Relaxed structures: Pb2SnS3

In Pb2SnS3, every Pb atom was replaced by Ge or Cd. Each began in the structure of Pb2SnS3, and the atoms and the lattice relaxed within its symmetry.

Pb2SnS3 (Pmmn), relaxed in r2SCAN (VASP):
{"group": "Pmmn", "origin": 2, "cell": {"a": 4.191, "b": 12.558, "c": 6.021}, "sites": [["Pb", "4e", 0.25, 0.5818, 0.2419], ["S", "2a", 0.25, 0.25, 0.8025], ["S", "4e", 0.25, 0.5858, 0.7661], ["Sn", "2a", 0.25, 0.25, 0.236]]}

Ge2SnS3 (Pmmn), unstable to distortion according to a learned potential, relaxed in PBEsol (VASP):
{"group": "Pmmn", "origin": 2, "cell": {"a": 3.875, "b": 11.674, "c": 5.609}, "sites": [["Ge", "4e", 0.25, 0.5865, 0.2092], ["S", "2a", 0.25, 0.25, 0.7829], ["S", "4e", 0.25, 0.5726, 0.7703], ["Sn", "2a", 0.25, 0.25, 0.2654]]}

Ge2SnS3 (Pmmn), unstable to distortion according to a learned potential, relaxed in AM05 (SIESTA):
{"group": "Pmmn", "origin": 2, "cell": {"a": 3.906, "b": 11.769, "c": 5.617}, "sites": [["Ge", "4e", 0.25, 0.5857, 0.2185], ["S", "2a", 0.25, 0.25, 0.7726], ["S", "4e", 0.25, 0.5727, 0.7668], ["Sn", "2a", 0.25, 0.25, 0.2636]]}

Cd2SnS3 (Immm), relaxed in PBEsol (VASP):
{"group": "Immm", "cell": {"a": 3.899, "b": 5.583, "c": 11.598}, "sites": [["Cd", "4j", 0, 0.5, 0.334], ["S", "2a", 0, 0, 0], ["S", "4i", 0, 0, 0.3243], ["Sn", "2d", 0, 0.5, 0]]}

Cd2SnS3 (Immm), relaxed in AM05 (SIESTA):
{"group": "Immm", "cell": {"a": 3.916, "b": 5.603, "c": 11.652}, "sites": [["Cd", "4j", 0, 0.5, 0.3342], ["S", "2a", 0, 0, 0], ["S", "4i", 0, 0, 0.3227], ["Sn", "2d", 0, 0.5, 0]]}

Cd2SnS3 (Pmmn), held on the lattice of Pb2SnS3, relaxed in r2SCAN (VASP):
{"group": "Pmmn", "origin": 2, "cell": {"a": 4.186, "b": 12.544, "c": 6.062}, "sites": [["Cd", "4e", 0.25, 0.5763, 0.2939], ["S", "2a", 0.25, 0.25, 0.7838], ["S", "4e", 0.25, 0.5689, 0.7371], ["Sn", "2a", 0.25, 0.25, 0.2072]]}

Cd2SnS3 (Pmmn), held on the lattice of Pb2SnS3, relaxed in PBEsol (VASP):
{"group": "Pmmn", "origin": 2, "cell": {"a": 4.126, "b": 12.388, "c": 5.879}, "sites": [["Cd", "4e", 0.25, 0.5793, 0.2797], ["S", "2a", 0.25, 0.25, 0.7734], ["S", "4e", 0.25, 0.5714, 0.742], ["Sn", "2a", 0.25, 0.25, 0.2229]]}

Cd2SnS3 (Pmmn), held on the lattice of Pb2SnS3, relaxed in AM05 (SIESTA):
{"group": "Pmmn", "origin": 2, "cell": {"a": 4.167, "b": 12.508, "c": 5.935}, "sites": [["Cd", "4e", 0.25, 0.5793, 0.2868], ["S", "2a", 0.25, 0.25, 0.7703], ["S", "4e", 0.25, 0.5697, 0.7407], ["Sn", "2a", 0.25, 0.25, 0.2215]]}
